Relaxed structures: HfTi7Si8

Biaxial strain was applied to HfTi7Si8 in the (100) plane. Positive strain is tensile. Indices refer to the conventional cell of the ordered crystal (Fmmm). The atoms and the rest of the lattice relaxed, so that the only stress is the imposed one.

HfTi7Si8 (Fmmm), +1% biaxial strain in the (100) plane, relaxed in r2SCAN (VASP):
{"group": "Fmmm", "cell": {"a": 7.295, "b": 8.605, "c": 15.291}, "sites": [["Hf", "4b", 0, 0, 0.5], ["Si", "16m", 0, 0.2314, 0.1264], ["Si", "16n", 0.2388, 0, 0.1271], ["Ti", "4a", 0, 0, 0], ["Ti", "8e", 0.25, 0.25, 0], ["Ti", "8f", 0.25, 0.25, 0.25], ["Ti", "8i", 0, 0, 0.258]]}

HfTi7Si8 (Fmmm), +1% biaxial strain in the (100) plane, relaxed in PBEsol (VASP):
{"group": "Fmmm", "cell": {"a": 7.23, "b": 8.488, "c": 15.279}, "sites": [["Hf", "4b", 0, 0, 0.5], ["Si", "16m", 0, 0.2371, 0.1263], ["Si", "16n", 0.2404, 0, 0.1272], ["Ti", "4a", 0, 0, 0], ["Ti", "8e", 0.25, 0.25, 0], ["Ti", "8f", 0.25, 0.25, 0.25], ["Ti", "8i", 0, 0, 0.2562]]}

HfTi7Si8 (Fmmm), +2% biaxial strain in the (100) plane, relaxed in r2SCAN (VASP):
{"group": "Fmmm", "cell": {"a": 7.229, "b": 8.691, "c": 15.442}, "sites": [["Hf", "4b", 0, 0, 0.5], ["Si", "16m", 0, 0.2311, 0.1263], ["Si", "16n", 0.2395, 0, 0.1272], ["Ti", "4a", 0, 0, 0], ["Ti", "8e", 0.25, 0.25, 0], ["Ti", "8f", 0.25, 0.25, 0.25], ["Ti", "8i", 0, 0, 0.2575]]}

HfTi7Si8 (Fmmm), +2% biaxial strain in the (100) plane, relaxed in PBEsol (VASP):
{"group": "Fmmm", "cell": {"a": 7.162, "b": 8.572, "c": 15.43}, "sites": [["Hf", "4b", 0, 0, 0.5], ["Si", "16m", 0, 0.2374, 0.1262], ["Si", "16n", 0.2409, 0, 0.1273], ["Ti", "4a", 0, 0, 0], ["Ti", "8e", 0.25, 0.25, 0], ["Ti", "8f", 0.25, 0.25, 0.25], ["Ti", "8i", 0, 0, 0.2557]]}

HfTi7Si8 (Fmmm), +3% biaxial strain in the (100) plane, relaxed in r2SCAN (VASP):
{"group": "Fmmm", "cell": {"a": 7.166, "b": 8.776, "c": 15.594}, "sites": [["Hf", "4b", 0, 0, 0.5], ["Si", "16m", 0, 0.2304, 0.1262], ["Si", "16n", 0.2401, 0, 0.1272], ["Ti", "4a", 0, 0, 0], ["Ti", "8e", 0.25, 0.25, 0], ["Ti", "8f", 0.25, 0.25, 0.25], ["Ti", "8i", 0, 0, 0.2571]]}

HfTi7Si8 (Fmmm), +3% biaxial strain in the (100) plane, relaxed in PBEsol (VASP):
{"group": "Fmmm", "cell": {"a": 7.098, "b": 8.656, "c": 15.581}, "sites": [["Hf", "4b", 0, 0, 0.5], ["Si", "16m", 0, 0.2373, 0.1262], ["Si", "16n", 0.2413, 0, 0.1273], ["Ti", "4a", 0, 0, 0], ["Ti", "8e", 0.25, 0.25, 0], ["Ti", "8f", 0.25, 0.25, 0.25], ["Ti", "8i", 0, 0, 0.2554]]}

HfTi7Si8 (Fmmm), +3% biaxial strain in the (100) plane, other dimensions held, relaxed in r2SCAN (VASP):
{"group": "Fmmm", "cell": {"a": 7.366, "b": 8.776, "c": 15.594}, "sites": [["Hf", "4b", 0, 0, 0.5], ["Si", "16m", 0, 0.2276, 0.1264], ["Si", "16n", 0.2388, 0, 0.127], ["Ti", "4a", 0, 0, 0], ["Ti", "8e", 0.25, 0.25, 0], ["Ti", "8f", 0.25, 0.25, 0.25], ["Ti", "8i", 0, 0, 0.2585]]}

HfTi7Si8 (Fmmm), +3% biaxial strain in the (100) plane, other dimensions held, relaxed in PBEsol (VASP):
{"group": "Fmmm", "cell": {"a": 7.302, "b": 8.656, "c": 15.581}, "sites": [["Hf", "4b", 0, 0, 0.5], ["Si", "16m", 0, 0.2351, 0.1263], ["Si", "16n", 0.2406, 0, 0.1272], ["Ti", "4a", 0, 0, 0], ["Ti", "8e", 0.25, 0.25, 0], ["Ti", "8f", 0.25, 0.25, 0.25], ["Ti", "8i", 0, 0, 0.2563]]}
